Relaxed structures: ScZr4N5

Films of ScZr4N5 with (110) faces were cut to different thicknesses. Each has the bulk's composition, and bare surfaces. Indices refer to the conventional cell of the ordered crystal (I4/m). On the cubic axes of the simpler crystal in which Sc and Zr aren't told apart, (110) is of the type {210}. The in-plane lattice was held at the bulk's, and all atoms relaxed.

ScZr4N5 (I4/m), relaxed in PBEsol:
{"group": "I4/m", "cell": {"a": 7.174, "c": 4.528}, "sites": [["N", "2b", 0, 0, 0.5], ["N", "8h", 0.098, 0.7024, 0], ["Sc", "2a", 0, 0, 0], ["Zr", "8h", 0.1016, 0.7009, 0.5]]}

The (110) surface of ScZr4N5 (I4/m), 5.1 Å film, relaxed in r2SCAN:
10
Lattice="4.5609 0 0 -2.2805 5.1097 0 0 0 17.0634" pbc="T T F"
N 2.28 1.129 6.525
Zr 0 1.035 6.634
Zr 2.28 3.014 7.511
N 0 2.925 7.589
N 0 0 8.532
Sc 2.28 0 8.532
N 2.28 2.185 9.475
Zr 0 2.095 9.552
Zr 2.28 4.075 10.429
N 0 3.98 10.538

The (110) surface of ScZr4N5 (I4/m), 5.1 Å film, relaxed in PBEsol:
10
Lattice="4.5276 0 0 -2.2638 5.0724 0 0 0 17.0634" pbc="T T F"
N 2.264 1.117 6.527
Zr 0 1.034 6.65
Zr 2.264 2.996 7.529
N 0 2.919 7.584
N 0 0 8.532
Sc 2.264 0 8.532
Zr 0 2.076 9.534
N 2.264 2.153 9.479
Zr 2.264 4.039 10.413
N 0 3.955 10.536

The (110) surface of ScZr4N5 (I4/m), 10.1 Å film, relaxed in r2SCAN:
20
Lattice="4.5609 0 0 -2.2805 5.1097 0 0 0 22.1298" pbc="T T F"
N 2.28 1.113 6.515
Zr 0 1.096 6.613
N 0 2.971 7.492
Zr 2.28 2.959 7.581
Sc 0 5.019 8.408
N 0 0.006 8.47
N 2.28 2.013 9.531
Zr 0 2.026 9.565
N 0 4.096 10.493
Zr 2.28 4.123 10.542
N 0 1.014 11.637
Zr 2.28 0.987 11.587
Zr 0 3.084 12.565
N 2.28 3.097 12.598
Sc 0 0.091 13.721
N 0 5.104 13.66
Zr 2.28 2.151 14.549
N 0 2.139 14.638
Zr 0 4.014 15.517
N 2.28 3.997 15.615

The (110) surface of ScZr4N5 (I4/m), 10.1 Å film, relaxed in PBEsol:
20
Lattice="4.5276 0 0 -2.2638 5.0724 0 0 0 22.1298" pbc="T T F"
N 2.264 1.1 6.537
Zr 0 1.096 6.651
N 0 2.965 7.51
Zr 2.264 2.937 7.618
Sc 0 4.988 8.436
N 0 0.008 8.484
N 2.264 1.994 9.544
Zr 0 2.015 9.58
N 0 4.066 10.501
Zr 2.264 4.091 10.551
N 0 1.007 11.629
Zr 2.264 0.981 11.579
Zr 0 3.057 12.55
N 2.264 3.079 12.586
N 0 5.064 13.645
Sc 0 0.085 13.693
Zr 2.264 2.136 14.512
N 0 2.108 14.619
Zr 0 3.976 15.479
N 2.264 3.973 15.593

The (110) surface of ScZr4N5 (I4/m), 15.2 Å film, relaxed in r2SCAN:
30
Lattice="4.5609 0 0 -2.2805 5.1097 0 0 0 27.1962" pbc="T T F"
N 2.28 1.104 6.503
Zr 0 1.11 6.605
N 0 2.98 7.472
Zr 2.28 2.953 7.585
N 0 0.008 8.428
Sc 0 5.005 8.397
N 2.28 2.013 9.507
Zr 0 2.02 9.551
N 0 4.088 10.504
Zr 2.28 4.131 10.532
Zr 2.28 1.013 11.531
N 0 1.01 11.619
Zr 0 3.044 12.574
N 2.28 3.086 12.581
Sc 0 0 13.598
N 2.28 0 13.598
N 0 2.024 14.616
Zr 2.28 2.066 14.622
N 2.28 4.1 15.577
Zr 0 4.096 15.665
Zr 0 0.979 16.665
N 2.28 1.022 16.692
Zr 2.28 3.09 17.645
N 0 3.097 17.689
Sc 2.28 0.105 18.799
N 2.28 5.102 18.768
Zr 0 2.156 19.611
N 2.28 2.13 19.724
Zr 2.28 4 20.591
N 0 4.006 20.693

The (110) surface of ScZr4N5 (I4/m), 15.2 Å film, relaxed in PBEsol:
30
Lattice="4.5276 0 0 -2.2638 5.0724 0 0 0 27.1962" pbc="T T F"
N 2.264 1.093 6.546
Zr 0 1.101 6.659
N 0 2.966 7.511
Zr 2.264 2.936 7.632
Sc 0 4.976 8.448
N 0 0.01 8.47
N 2.264 1.997 9.537
Zr 0 2.008 9.584
N 0 4.058 10.529
Zr 2.264 4.094 10.556
N 0 1.001 11.63
Zr 2.264 1.005 11.551
Zr 0 3.026 12.582
N 2.264 3.062 12.588
Sc 0 0 13.598
N 2.264 0 13.598
N 0 2.011 14.608
Zr 2.264 2.046 14.614
Zr 0 4.067 15.645
N 2.264 4.072 15.566
Zr 0 0.978 16.64
N 2.264 1.014 16.667
Zr 2.264 3.064 17.612
N 0 3.076 17.66
Sc 2.264 0.096 18.748
N 2.264 5.063 18.726
Zr 0 2.136 19.564
N 2.264 2.107 19.685
Zr 2.264 3.972 20.538
N 0 3.98 20.65

The (110) surface of ScZr4N5 (I4/m), 20.3 Å film, relaxed in r2SCAN:
40
Lattice="4.5609 0 0 -2.2805 5.1097 0 0 0 32.2627" pbc="T T F"
N 2.28 1.112 6.482
Zr 0 1.108 6.586
N 0 2.981 7.452
Zr 2.28 2.961 7.566
N 0 0.014 8.415
Sc 0 5.009 8.38
Zr 0 2.022 9.528
N 2.28 2.017 9.491
N 0 4.09 10.493
Zr 2.28 4.137 10.497
Zr 2.28 1.02 11.522
N 0 1.011 11.596
Zr 0 3.047 12.566
N 2.28 3.085 12.557
N 2.28 0.006 13.563
Sc 2.28 5.097 13.581
N 0 2.022 14.584
Zr 2.28 2.05 14.611
Zr 0 4.106 15.644
N 2.28 4.089 15.583
Zr 0 1.004 16.618
N 2.28 1.021 16.68
N 0 3.088 17.679
Zr 2.28 3.06 17.652
Sc 2.28 0.013 18.681
N 2.28 5.104 18.7
N 2.28 2.024 19.705
Zr 0 2.062 19.697
N 0 4.098 20.666
Zr 2.28 4.09 20.741
N 0 1.02 21.769
Zr 2.28 0.973 21.766
Zr 0 3.088 22.735
N 2.28 3.092 22.772
N 0 5.096 23.847
Sc 0 0.101 23.882
Zr 2.28 2.149 24.696
N 0 2.129 24.811
Zr 0 4.002 25.677
N 2.28 3.998 25.781

The (110) surface of ScZr4N5 (I4/m), 20.3 Å film, relaxed in PBEsol:
40
Lattice="4.5276 0 0 -2.2638 5.0724 0 0 0 32.2627" pbc="T T F"
N 2.264 1.098 6.544
Zr 0 1.099 6.658
N 0 2.967 7.509
Zr 2.264 2.941 7.632
Sc 0 4.978 8.45
N 0 0.013 8.475
N 2.264 2 9.539
Zr 0 2.01 9.579
N 0 4.059 10.535
Zr 2.264 4.099 10.543
N 0 1.001 11.628
Zr 2.264 1.01 11.559
Zr 0 3.029 12.592
N 2.264 3.062 12.584
N 2.264 0.006 13.584
Sc 2.264 5.061 13.602
N 0 2.007 14.597
Zr 2.264 2.033 14.62
Zr 0 4.072 15.643
N 2.264 4.06 15.59
Zr 0 1 16.619
N 2.264 1.013 16.672
Zr 2.264 3.039 17.643
N 0 3.065 17.666
Sc 2.264 0.011 18.66
N 2.264 5.066 18.679
Zr 0 2.044 19.671
N 2.264 2.01 19.678
N 0 4.071 20.635
Zr 2.264 4.062 20.704
N 0 1.013 21.728
Zr 2.264 0.973 21.72
Zr 0 3.063 22.683
N 2.264 3.073 22.724
Sc 0 0.095 23.813
N 0 5.059 23.788
Zr 2.264 2.131 24.631
N 0 2.106 24.754
Zr 0 3.974 25.604
N 2.264 3.974 25.719
